Ni2Al5 (P63/mmc)

The starting structure is that of Co2Al5 (P6_3/mmc), with Co replaced by Ni.

PBE: plane-wave DFT (VASP), gave the structure
SevenNet-l3i5: machine-learned potential, relaxed for itself

Computing times, on virtual CPUs of a shared server
Method | k-points | One run
PBE (VASP) | 5×5×5 | not given
r2SCAN (GPAW) | 5×5×5 | 15 min on 8 CPUs
SevenNet-l3i5 | n/a | 1.7 s on 1 CPU
One run is the wall time to compute the 28-atom cell from scratch, at fixed geometry with those k-points, plus any analysis of its bands, orbitals and charges, which differs between methods.

The density of states is a broadened average over interpolated bands, and can be 20% or more from the value at the Fermi level itself. The properties listed below are for a state with no moment on Ni.

Property | Method and value
Formation energy (eV/atom) | PBE gives −0.419, SevenNet-l3i5 gives −0.453
Volume per atom (Å³) | PBE gives 14.25, SevenNet-l3i5 gives 14.20
Bulk modulus (GPa) | SevenNet-l3i5 gives 114
Density of states within 0.4 eV of E_F (states/eV per atom) | PBE gives 0.36

It has no band gap in PBE. The force field EAM disagrees on the volume per atom, giving 15.76 Å³.

At 0 K, SevenNet-l3i5 finds no imaginary vibration at the zone centre.

Hexagonal, P63/mmc (No. 194), with a = 7.850 Å, c = 7.478 Å
Al 2a (0, 0, 0), 6h (0.5291, 0.0583, 1/4), 12k (0.1945, 0.3890, 0.058)
Ni 2c (1/3, 2/3, 1/4), 6h (0.2598, 0.1299, 1/4)